Ti2VC2Si (P63mc)

This crystal was derived from Ti2MoC2Si (P63mc; itself made from Ti3C2Si by substitution) by replacing Mo by V.

We optimised the atoms and lattice with plane-wave PBE in VASP, keeping the symmetry. For comparison we relaxed it with the machine-learned potential PET-MAD-S 1.6.

Computing times, on virtual CPUs of a shared server
Method | k-points | One run
PBE (VASP) | 11×11×2 | 2.4 min on 6 CPUs
LAK (VASP) | 11×11×2 | 12 min on 4 CPUs
PET-MAD-S 1.6 | n/a | under 1 s on 1 CPU
One run is the wall time to compute the 12-atom cell from scratch, at fixed geometry with those k-points, plus any analysis of its bands, orbitals and charges, which differs between methods.

The density of states is a broadened average over interpolated bands, and can be 20% or more from the value at the Fermi level itself. The formation energy's elemental references include diamond-cubic C.

The crystal is hexagonal (P63mc). Its primitive cell in extended XYZ format, in Å:
12
Lattice="3.0269 0 0 -1.5135 2.6214 0 0 0 17.4112" pbc="T T T"
C 0 1.748 7.385
C 1.513 0.874 16.09
C 0 1.748 1.256
C 1.513 0.874 9.962
Si 0 0 13.132
Si 0 0 4.426
Ti 0 1.748 11.098
Ti 1.513 0.874 2.392
Ti 0 0 8.675
Ti 0 0 17.38
V 1.513 0.874 6.335
V 0 1.748 15.041

Property | PBE | PET-MAD-S 1.6
Formation energy (eV/atom) | −0.779 | −0.858
Volume per atom (Å³) | 11.51 | 11.47
Bulk modulus (GPa) | n/a | 183
Density of states within 0.4 eV of E_F (states/eV per atom) | 0.42 | n/a

It has no band gap in PBE, and the states at the Fermi level are mainly V d and Ti d.

At 0 K, PET-MAD-S 1.6 finds no imaginary vibration in a supercell of 48 atoms.